Relaxed structures: Nb6SnS8

In Nb6SnS8, one S atom in 16 (6-fold site) was replaced by O, P or I. All runs used one cell of 30 atoms, in which the atoms and the lattice relaxed.

O substituting for S (6-fold site) in Nb6SnS8 (P-3), 1 in 16, relaxed in PBEsol:
{"group": "P3", "cell": {"a": 9.414, "c": 6.635}, "sites": [["Nb", "3d", 0.1212, 0.4944, 0.6353], ["Nb", "3d", 0.1216, 0.4947, 0.1145], ["Nb", "3d", 0.4828, 0.3708, 0.3761], ["Nb", "3d", 0.4859, 0.3713, 0.8761], ["O", "1b", "1/3", "2/3", 0.878], ["S", "1b", "1/3", "2/3", 0.3751], ["S", "1c", "2/3", "1/3", 0.1281], ["S", "1c", "2/3", "1/3", 0.6236], ["S", "3d", 0.0574, 0.7211, 0.1239], ["S", "3d", 0.0575, 0.721, 0.6294], ["S", "3d", 0.3388, 0.0538, 0.8747], ["S", "3d", 0.3399, 0.0455, 0.3747], ["Sn", "1a", 0, 0, 0.4915], ["Sn", "1a", 0, 0, 0.9899]]}

O substituting for S (6-fold site) in Nb6SnS8 (P-3), 1 in 16, relaxed in HSE06:
{"group": "P3", "cell": {"a": 9.533, "c": 6.635}, "sites": [["Nb", "3d", 0.2166, 0.0455, 0.8925], ["Nb", "3d", 0.2171, 0.0455, 0.3701], ["Nb", "3d", 0.4396, 0.2928, 0.6304], ["Nb", "3d", 0.4439, 0.293, 0.1304], ["O", "1a", 0, 0, 0.1268], ["S", "1a", 0, 0, 0.6308], ["S", "1c", "2/3", "1/3", 0.3836], ["S", "1c", "2/3", "1/3", 0.8776], ["S", "3d", 0.0555, 0.7248, 0.3771], ["S", "3d", 0.0556, 0.7247, 0.8833], ["S", "3d", 0.3814, 0.0121, 0.6312], ["S", "3d", 0.3898, 0.012, 0.131], ["Sn", "1b", "1/3", "2/3", 0.4181], ["Sn", "1b", "1/3", "2/3", 0.9253]]}

P substituting for S (6-fold site) in Nb6SnS8 (P-3), 1 in 16, relaxed in PBEsol:
{"group": "P3", "cell": {"a": 9.453, "c": 6.743}, "sites": [["Nb", "3d", 0.1168, 0.4889, 0.1203], ["Nb", "3d", 0.1169, 0.4889, 0.6272], ["Nb", "3d", 0.4875, 0.3709, 0.3748], ["Nb", "3d", 0.4881, 0.3711, 0.8745], ["P", "1b", "1/3", "2/3", 0.8738], ["S", "1b", "1/3", "2/3", 0.3737], ["S", "1c", "2/3", "1/3", 0.1249], ["S", "1c", "2/3", "1/3", 0.6245], ["S", "3d", 0.0532, 0.7153, 0.1249], ["S", "3d", 0.0535, 0.7154, 0.6256], ["S", "3d", 0.3385, 0.0536, 0.3733], ["S", "3d", 0.3392, 0.0551, 0.8733], ["Sn", "1a", 0, 0, 0.0138], ["Sn", "1a", 0, 0, 0.5077]]}

I substituting for S (6-fold site) in Nb6SnS8 (P-3), 1 in 16, relaxed in PBEsol:
{"group": "P3", "cell": {"a": 9.592, "c": 6.795}, "sites": [["I", "1b", "1/3", "2/3", 0.8841], ["Nb", "3d", 0.1016, 0.4711, 0.6157], ["Nb", "3d", 0.1018, 0.4716, 0.153], ["Nb", "3d", 0.4918, 0.3792, 0.8841], ["Nb", "3d", 0.4964, 0.3787, 0.384], ["S", "1b", "1/3", "2/3", 0.3842], ["S", "1c", "2/3", "1/3", 0.129], ["S", "1c", "2/3", "1/3", 0.6394], ["S", "3d", 0.0548, 0.7038, 0.139], ["S", "3d", 0.0549, 0.7032, 0.6291], ["S", "3d", 0.3351, 0.0553, 0.8844], ["S", "3d", 0.3363, 0.0695, 0.3843], ["Sn", "1a", 0, 0, 0.3616], ["Sn", "1a", 0, 0, 0.8811]]}

I substituting for S (6-fold site) in Nb6SnS8 (P-3), 1 in 16, relaxed in r2SCAN:
{"group": "P3", "cell": {"a": 9.769, "c": 6.864}, "sites": [["I", "1a", 0, 0, 0.1161], ["Nb", "3d", 0.2354, 0.0393, 0.8478], ["Nb", "3d", 0.2357, 0.0385, 0.3836], ["Nb", "3d", 0.4418, 0.2819, 0.1159], ["Nb", "3d", 0.4473, 0.2833, 0.6162], ["S", "1a", 0, 0, 0.6157], ["S", "1c", "2/3", "1/3", 0.3601], ["S", "1c", "2/3", "1/3", 0.8714], ["S", "3d", 0.0326, 0.7217, 0.3706], ["S", "3d", 0.0338, 0.7216, 0.8614], ["S", "3d", 0.389, 0.0013, 0.1156], ["S", "3d", 0.4035, 0.0044, 0.616], ["Sn", "1b", "1/3", "2/3", 0.1091], ["Sn", "1b", "1/3", "2/3", 0.6466]]}

I substituting for S (6-fold site) in Nb6SnS8 (P-3), 1 in 16, relaxed in HSE06:
{"group": "P3", "cell": {"a": 9.717, "c": 6.809}, "sites": [["I", "1a", 0, 0, 0.1158], ["Nb", "3d", 0.2353, 0.04, 0.8478], ["Nb", "3d", 0.2357, 0.0393, 0.3828], ["Nb", "3d", 0.4413, 0.282, 0.1154], ["Nb", "3d", 0.447, 0.2834, 0.6159], ["S", "1a", 0, 0, 0.6152], ["S", "1c", "2/3", "1/3", 0.3597], ["S", "1c", "2/3", "1/3", 0.8712], ["S", "3d", 0.0334, 0.7226, 0.3705], ["S", "3d", 0.0347, 0.7225, 0.8608], ["S", "3d", 0.3901, 0.0029, 0.1152], ["S", "3d", 0.4044, 0.0063, 0.6156], ["Sn", "1b", "1/3", "2/3", 0.1145], ["Sn", "1b", "1/3", "2/3", 0.6513]]}
